Relaxed structures: CoBi3

The amount of In in CoBi3 was varied, by putting it in place of one Bi atom (site 3 of 3) in cells of 32 and 16 atoms. In each cell the atoms and the lattice relaxed.

CoBi3 (Pnma), relaxed in PBE:
{"group": "Pnma", "cell": {"a": 8.93, "b": 4.088, "c": 11.815}, "sites": [["Bi", "4c", 0.0889, 0.75, 0.3273], ["Bi", "4c", 0.1237, 0.75, 0.9076], ["Bi", "4c", 0.2005, 0.75, 0.6031], ["Co", "4c", 0.0892, 0.25, 0.4792]]}

CoBi3 (Pnma), relaxed in r2SCAN:
{"group": "Pnma", "cell": {"a": 8.989, "b": 4.035, "c": 11.896}, "sites": [["Bi", "4c", 0.0877, 0.75, 0.3296], ["Bi", "4c", 0.1333, 0.75, 0.9082], ["Bi", "4c", 0.1995, 0.75, 0.6], ["Co", "4c", 0.0864, 0.25, 0.4789]]}

In substituting for Bi (site 3 of 3) in CoBi3 (Pnma), 4.17% In, relaxed in PBE:
32
Lattice="0 -8.1925 0 8.89 0 0.0055 0.0073 4.0962 11.7549" pbc="T T T"
Co 5.241 -7.168 0.239
Co 5.229 -3.072 0.26
Bi 7.803 -7.168 1.082
Bi 7.791 -3.072 1.112
Bi 2.675 -7.168 1.249
Bi 2.655 -3.072 1.23
Bi 5.223 -5.135 2.057
Bi 5.223 -1.01 2.057
Bi 0.825 -5.135 3.863
Bi 0.825 -1.009 3.863
Bi 7.135 -3.072 4.634
Bi 7.081 1.024 4.662
Bi 3.385 -3.072 4.799
In 3.463 1.024 4.773
Co 0.784 -3.072 5.643
Co 0.809 1.024 5.649
Co 8.082 -5.132 6.112
Co 8.082 -1.012 6.112
Bi 5.519 -5.104 6.944
Bi 5.519 -1.04 6.944
Bi 1.799 -5.129 7.07
Bi 1.799 -1.015 7.07
Bi 8.106 -3.072 7.905
Bi 8.096 1.024 7.914
Bi 3.65 -3.072 9.725
Bi 3.648 1.024 9.729
Bi 6.226 -1.016 10.545
Bi 6.226 3.064 10.545
Bi 1.086 -1.033 10.665
Bi 1.086 3.082 10.665
Co 3.644 -1.026 11.525
Co 3.644 3.074 11.525

In substituting for Bi (site 3 of 3) in CoBi3 (Pnma), 4.17% In, relaxed in r2SCAN:
32
Lattice="0 -8.1199 0 8.8626 0 -0.0011 -0.0014 4.0599 11.7951" pbc="T T T"
Co 5.219 -7.105 0.239
Co 5.208 -3.045 0.259
Bi 7.744 -7.105 1.059
Bi 7.735 -3.045 1.09
Bi 2.67 -3.045 1.218
Bi 2.696 -7.105 1.254
Bi 5.22 -5.089 2.031
Bi 5.22 -1.001 2.031
Bi 0.845 -5.081 3.916
Bi 0.845 -1.009 3.916
Bi 7.136 -3.045 4.646
Bi 7.097 1.015 4.67
Bi 3.342 -3.045 4.844
In 3.437 1.015 4.804
Co 0.767 -3.045 5.674
Co 0.812 1.015 5.669
Co 8.053 -5.092 6.12
Co 8.053 -0.998 6.12
Bi 5.518 -5.077 6.922
Bi 5.518 -1.013 6.922
Bi 1.756 -5.081 7.092
Bi 1.756 -1.009 7.092
Bi 8.045 -3.045 7.885
Bi 8.047 1.015 7.899
Bi 3.62 -3.045 9.787
Bi 3.61 1.015 9.797
Bi 6.171 -1.006 10.59
Bi 6.171 3.036 10.59
Bi 1.106 -1.041 10.717
Bi 1.106 3.071 10.717
Co 3.626 -1.019 11.567
Co 3.626 3.049 11.567

In substituting for Bi (site 3 of 3) in CoBi3 (Pnma), 8.33% In, relaxed in PBE:
16
Lattice="0 -4.0966 0 -8.8593 0 -0.0126 -0.0166 0 -11.7111" pbc="T T T"
Co -3.656 -3.072 -11.469
Bi -1.095 -3.072 -10.626
Bi -6.218 -3.072 -10.456
Bi -3.68 -1.024 -9.649
Bi -8.058 -1.024 -7.867
Bi -1.817 -3.072 -7.091
In -5.405 -3.072 -6.975
Co -8.075 -3.072 -6.093
Co -0.835 -1.024 -5.644
Bi -3.397 -1.024 -4.8
Bi -7.048 -1.024 -4.712
Bi -0.777 -3.072 -3.845
Bi -5.241 -3.072 -2.024
Bi -2.663 -1.024 -1.217
Bi -7.799 -1.024 -1.095
Co -5.243 -1.024 -0.224

In substituting for Bi (site 3 of 3) in CoBi3 (Pnma), 8.33% In, relaxed in r2SCAN:
16
Lattice="0 -4.065 0 -8.8061 0 -0.0001 0.0001 0 -11.7344" pbc="T T T"
Co -3.613 -3.049 -11.488
Bi -1.082 -3.049 -10.684
Bi -6.123 -3.049 -10.449
Bi -3.613 -1.016 -9.694
Bi -7.955 -1.016 -7.822
Bi -1.753 -3.049 -7.123
In -5.362 -3.049 -6.947
Co -8.013 -3.049 -6.081
Co -0.833 -1.016 -5.671
Bi -3.378 -1.016 -4.872
Bi -7.04 -1.016 -4.696
Bi -0.806 -3.049 -3.899
Bi -5.238 -3.049 -1.977
Bi -2.685 -1.016 -1.213
Bi -7.739 -1.016 -1.058
Co -5.218 -1.016 -0.201
